Relaxed structures: Sc3CuAl2

The outermost plane of Al on both faces of a (101) film of Sc3CuAl2 was replaced by Mg, Ga or In. The film has 24 atoms in its cell. They relaxed, at the in-plane lattice that an earlier step gave it.

A (101) film of Sc3CuAl2, about 12 Å thick ({310} on the underlying cubic axes), relaxed in PBEsol:
24
Lattice="11.0959 0 0 0 3.2016 0 0 0 24.3381" pbc="T T F"
Sc 6.356 0 6.568
Al 1.101 1.601 6.719
Sc 9.943 0 7.337
Cu 4.91 1.601 8.026
Al 7.757 1.601 8.405
Sc 2.755 0 8.516
Al 0.339 1.601 9.431
Sc 5.828 0 9.873
Sc 9.104 0 10.462
Cu 3.754 1.601 10.589
Sc 1.736 0 11.58
Al 7.074 1.601 11.936
Al 10.504 1.601 12.402
Sc 4.746 0 12.759
Cu 2.728 1.601 13.749
Sc 8.474 0 13.876
Sc 0.655 0 14.465
Al 6.143 1.601 14.907
Sc 3.728 0 15.822
Al 9.822 1.601 15.933
Cu 1.572 1.601 16.312
Sc 7.635 0 17.002
Al 5.382 1.601 17.619
Sc 0.127 0 17.77

A (101) film of Sc3CuAl2, about 12 Å thick ({310} on the underlying cubic axes), relaxed in r2SCAN:
24
Lattice="11.0959 0 0 0 3.2016 0 0 0 24.3381" pbc="T T F"
Sc 6.35 0 6.473
Al 1.126 1.601 6.639
Sc 9.965 0 7.25
Cu 4.948 1.601 7.979
Al 7.757 1.601 8.324
Sc 2.781 0 8.456
Al 0.361 1.601 9.362
Sc 5.848 0 9.857
Sc 9.12 0 10.406
Cu 3.757 1.601 10.561
Sc 1.727 0 11.566
Al 7.107 1.601 11.941
Al 10.471 1.601 12.397
Sc 4.755 0 12.773
Cu 2.725 1.601 13.777
Sc 8.459 0 13.932
Sc 0.634 0 14.481
Al 6.121 1.601 14.976
Sc 3.702 0 15.882
Al 9.821 1.601 16.014
Cu 1.535 1.601 16.359
Sc 7.613 0 17.088
Al 5.356 1.601 17.699
Sc 0.132 0 17.866

A (101) film of Sc3CuAl2, about 12 Å thick ({310} on the underlying cubic axes), with Mg for the outermost Al, relaxed in PBEsol:
24
Lattice="11.0959 0 0 0 3.2016 0 0 0 24.2045" pbc="T T F"
Mg 2.119 1.601 6.081
Sc 6.189 0 6.499
Sc 10.509 0 7.411
Cu 4.6 1.601 7.859
Al 8.023 1.601 8.049
Sc 2.557 0 8.628
Sc 5.913 0 9.621
Al 0.331 1.601 9.663
Sc 9.076 0 10.351
Cu 3.821 1.601 10.447
Sc 1.759 0 11.66
Al 7.078 1.601 11.829
Al 10.5 1.601 12.375
Sc 4.723 0 12.544
Cu 2.662 1.601 13.758
Sc 8.503 0 13.853
Al 6.151 1.601 14.542
Sc 0.57 0 14.584
Sc 3.925 0 15.577
Al 9.556 1.601 16.156
Cu 1.882 1.601 16.345
Sc 7.07 0 16.794
Sc 0.293 0 17.706
Mg 4.363 1.601 18.123

A (101) film of Sc3CuAl2, about 12 Å thick ({310} on the underlying cubic axes), with Mg for the outermost Al, relaxed in r2SCAN:
24
Lattice="11.0959 0 0 0 3.2016 0 0 0 24.2045" pbc="T T F"
Mg 2.129 1.601 5.996
Sc 6.124 0 6.39
Sc 10.514 0 7.333
Cu 4.62 1.601 7.825
Al 7.999 1.601 7.931
Sc 2.574 0 8.581
Sc 5.928 0 9.607
Al 0.333 1.601 9.629
Sc 9.062 0 10.281
Cu 3.823 1.601 10.424
Sc 1.761 0 11.651
Al 7.111 1.601 11.859
Al 10.467 1.601 12.346
Sc 4.722 0 12.553
Cu 2.659 1.601 13.781
Sc 8.517 0 13.923
Sc 0.554 0 14.597
Al 6.149 1.601 14.576
Sc 3.909 0 15.624
Al 9.579 1.601 16.274
Cu 1.862 1.601 16.379
Sc 7.065 0 16.872
Sc 0.359 0 17.815
Mg 4.353 1.601 18.209

A (101) film of Sc3CuAl2, about 12 Å thick ({310} on the underlying cubic axes), with Ga for the outermost Al, relaxed in PBEsol:
24
Lattice="11.0959 0 0 0 3.2016 0 0 0 24.2045" pbc="T T F"
Sc 6.38 0 6.515
Ga 0.992 1.601 6.726
Sc 9.943 0 7.322
Cu 4.905 1.601 7.939
Sc 2.704 0 8.321
Al 7.739 1.601 8.385
Al 0.342 1.601 9.443
Sc 5.773 0 9.808
Sc 9.085 0 10.432
Cu 3.647 1.601 10.373
Sc 1.775 0 11.544
Al 7.032 1.601 11.87
Al 10.546 1.601 12.335
Sc 4.708 0 12.661
Sc 8.493 0 13.773
Cu 2.835 1.601 13.831
Sc 0.709 0 14.397
Al 6.141 1.601 14.761
Al 9.84 1.601 15.82
Sc 3.779 0 15.884
Cu 1.578 1.601 16.266
Sc 7.636 0 16.882
Ga 5.49 1.601 17.478
Sc 0.102 0 17.689

A (101) film of Sc3CuAl2, about 12 Å thick ({310} on the underlying cubic axes), with Ga for the outermost Al, relaxed in r2SCAN:
24
Lattice="11.0959 0 0 0 3.2016 0 0 0 24.2045" pbc="T T F"
Sc 6.387 0 6.431
Ga 0.983 1.601 6.638
Sc 9.941 0 7.261
Cu 4.937 1.601 7.887
Sc 2.717 0 8.216
Al 7.722 1.601 8.336
Al 0.367 1.601 9.391
Sc 5.76 0 9.798
Cu 3.603 1.601 10.297
Sc 9.094 0 10.395
Sc 1.776 0 11.535
Al 7.041 1.601 11.875
Al 10.537 1.601 12.33
Sc 4.707 0 12.67
Sc 8.485 0 13.809
Cu 2.879 1.601 13.907
Sc 0.722 0 14.407
Al 6.116 1.601 14.813
Al 9.856 1.601 15.869
Sc 3.765 0 15.988
Cu 1.545 1.601 16.317
Sc 7.638 0 16.944
Ga 5.499 1.601 17.567
Sc 0.096 0 17.774

A (101) film of Sc3CuAl2, about 12 Å thick ({310} on the underlying cubic axes), with In for the outermost Al, relaxed in PBEsol:
24
Lattice="11.0959 0 0 0 3.2016 0 0 0 24.2045" pbc="T T F"
In 1.149 1.601 6.418
Sc 6.296 0 6.488
Sc 9.91 0 7.282
Cu 4.907 1.601 7.982
Al 7.726 1.601 8.312
Sc 2.763 0 8.447
Al 0.321 1.601 9.391
Sc 5.835 0 9.825
Sc 9.08 0 10.38
Cu 3.751 1.601 10.492
Sc 1.744 0 11.509
Al 7.074 1.601 11.901
Al 10.505 1.601 12.303
Sc 4.739 0 12.695
Cu 2.732 1.601 13.712
Sc 8.499 0 13.825
Sc 0.648 0 14.379
Al 6.161 1.601 14.813
Sc 3.72 0 15.758
Al 9.852 1.601 15.893
Cu 1.576 1.601 16.222
Sc 7.669 0 16.923
Sc 0.186 0 17.716
In 5.333 1.601 17.786

A (101) film of Sc3CuAl2, about 12 Å thick ({310} on the underlying cubic axes), with In for the outermost Al, relaxed in r2SCAN:
24
Lattice="11.0959 0 0 0 3.2016 0 0 0 24.2045" pbc="T T F"
In 1.157 1.601 6.316
Sc 6.288 0 6.398
Sc 9.921 0 7.205
Cu 4.94 1.601 7.937
Al 7.719 1.601 8.239
Sc 2.779 0 8.373
Al 0.336 1.601 9.339
Sc 5.846 0 9.812
Sc 9.084 0 10.333
Cu 3.739 1.601 10.44
Sc 1.747 0 11.5
Al 7.093 1.601 11.915
Al 10.485 1.601 12.29
Sc 4.736 0 12.705
Cu 2.743 1.601 13.764
Sc 8.495 0 13.872
Sc 0.636 0 14.393
Al 6.146 1.601 14.866
Sc 3.703 0 15.832
Al 9.86 1.601 15.965
Cu 1.542 1.601 16.267
Sc 7.658 0 16.999
Sc 0.195 0 17.807
In 5.326 1.601 17.888
